Relaxed structures: Sr2SnO4

In Sr2SnO4, one Sr atom in 8 was replaced by Ru, Ce or Er. All runs used one cell of 28 atoms, in which the atoms and the lattice relaxed.

Ru substituting for Sr in Sr2SnO4 (P42/ncm), 1 in 8, spin-polarized, relaxed in PBEsol:
28
Lattice="5.7451 -0.0379 -0.0097 -0.0379 5.7451 -0.0097 -0.0206 -0.0206 12.3715" pbc="T T T"
O 4.296 1.4 0.017
Sn 2.844 2.844 0.022
O 1.4 4.296 0.017
Sn 5.705 5.705 0.004
O 1.417 1.417 0.449
Sr 5.642 2.913 1.858
Sr 2.913 5.642 1.858
O 3.105 3.105 2.031
O 5.425 5.425 2.061
Ru 0.175 0.175 4.206
O 2.354 0.212 4.162
O 0.212 2.354 4.162
Sr 2.775 2.775 4.345
O 4.618 4.618 5.544
Sn 2.863 -0.011 6.145
Sn -0.011 2.863 6.145
O 4.032 1.69 6.198
O 1.69 4.032 6.198
O 1.301 1.301 6.614
Sr 2.861 2.861 8.041
Sr 5.6 5.6 7.966
O 5.466 3.124 8.164
O 3.124 5.466 8.164
O 0.229 0.229 10.36
O 2.564 2.564 10.382
Sr 2.777 0.02 10.546
Sr 0.02 2.777 10.546
O 4.256 4.256 11.982
